Crystal record: KRbLaYTe4 (P2/m)

KRbLaYTe4 was modelled from Rb2LaYTe4 (P2/m) by replacing 50% of the Rb by K in an ordered pattern.

How was it computed?
We optimised the atoms and lattice with plane-wave r2SCAN in our DFT code, keeping the symmetry. We then ran the hybrid HSE06 (VASP) on the result. For comparison we relaxed it with PBEsol (our DFT code) and the machine-learned potential MACE-MPA-0.

Computing times, on virtual CPUs of a shared AMD EPYC server
Method | k-points | One run
r2SCAN (our DFT code) | 4×6×3 | 60 s on 1 CPU
PBEsol (our DFT code) | 4×6×3 | 57 s on 1 CPU
r2SCAN+D3(BJ)-ATM (our DFT code) | 4×6×3 | 40 s on 1 CPU
TASK (VASP) | 4×6×3 | not given
HSE06 (VASP) | 2×3×2 | not given
HSE12s (VASP) | 2×3×2 | not given
MACE-MPA-0 | n/a | under 1 s on 1 CPU
One run is the wall time to compute the 8-atom cell from scratch, at fixed geometry with those k-points, plus any analysis of its bands, orbitals and charges, which differs between methods.

Spin-orbit coupling is left out of the properties listed below, though the crystal holds Te.

What does the calculation predict?
Property | r2SCAN | HSE06 | PBEsol | MACE-MPA-0
Band gap (eV) | 1.83 | 2.13 | 1.33 | n/a
Formation energy (eV/atom) | −1.710 | n/a | −1.412 | −1.470
Volume per atom (Å³) | 38.71 | n/a | 37.05 | 39.24
Mean static permittivity | 12.1 | n/a | 13.4 | n/a
Bulk modulus (GPa) | n/a | n/a | 28 | 23
Harmonic-mean hole mass (m_e) | 0.45 | n/a | 0.39 | n/a

In r2SCAN the gap is nearly direct; the valence edge is mainly Te p; the conduction edge is mainly Y d and La d. TASK in the program VASP disagrees on the band gap, giving 2.68 eV.

What is known of its stability?
At 0 K, r2SCAN finds no imaginary vibration at the zone centre. Its r2SCAN energy of mixing from Rb2LaYTe4 and K2LaYTe4 in the P2/m structure is +7 meV/atom.

Where are the atoms?
Monoclinic, P2/m (No. 10), with a = 8.009 Å, b = 4.623 Å, c = 8.781 Å, β = 107.7°
K 1a (0, 0, 0)
Rb 1e (1/2, 1/2, 0)
Y 1g (1/2, 0, 1/2)
Te 2m (0.245, 0, 0.709), 2n (0.273, 1/2, 0.294)
La 1f (0, 1/2, 1/2)

Rb has 6 Te at 3.58 to 3.59 Å; K has 6 Te at 3.65 to 3.67 Å; La has 6 Te at 3.22 to 3.23 Å.